Relaxed structures: MnFePtNi

Biaxial strain was applied to MnFePtNi in the (100) plane. Positive strain is tensile. The atoms and the rest of the lattice relaxed, so that the only stress is the imposed one.

MnFePtNi (P4mm), -1.5% biaxial strain in the (100) plane, spin-polarized, relaxed in LDA:
{"group": "Pmm2", "cell": {"a": 2.569, "b": 2.636, "c": 6.869}, "sites": [["Fe", "1a", 0, 0, 0.9799], ["Mn", "1a", 0, 0, 0.5182], ["Ni", "1d", 0.5, 0.5, 0.755], ["Pt", "1d", 0.5, 0.5, 0.2468]]}

MnFePtNi (P4mm), +1.5% biaxial strain in the (100) plane, spin-polarized, relaxed in LDA:
{"group": "Pmm2", "cell": {"a": 2.586, "b": 2.647, "c": 7.079}, "sites": [["Fe", "1a", 0, 0, 0.0185], ["Mn", "1a", 0, 0, 0.4836], ["Ni", "1d", 0.5, 0.5, 0.2441], ["Pt", "1d", 0.5, 0.5, 0.7539]]}

MnFePtNi (P4mm), +3% biaxial strain in the (100) plane, spin-polarized, relaxed in LDA:
{"group": "Pmm2", "cell": {"a": 2.567, "b": 2.686, "c": 7.183}, "sites": [["Fe", "1a", 0, 0, 0.0178], ["Mn", "1a", 0, 0, 0.4844], ["Ni", "1d", 0.5, 0.5, 0.2437], ["Pt", "1d", 0.5, 0.5, 0.7541]]}

MnFePtNi (P4mm), +3% biaxial strain in the (100) plane, other dimensions held, spin-polarized, relaxed in LDA:
{"group": "Pmm2", "cell": {"a": 2.608, "b": 2.686, "c": 7.183}, "sites": [["Fe", "1a", 0, 0, 0.0177], ["Mn", "1a", 0, 0, 0.4848], ["Ni", "1d", 0.5, 0.5, 0.2431], ["Pt", "1d", 0.5, 0.5, 0.7545]]}
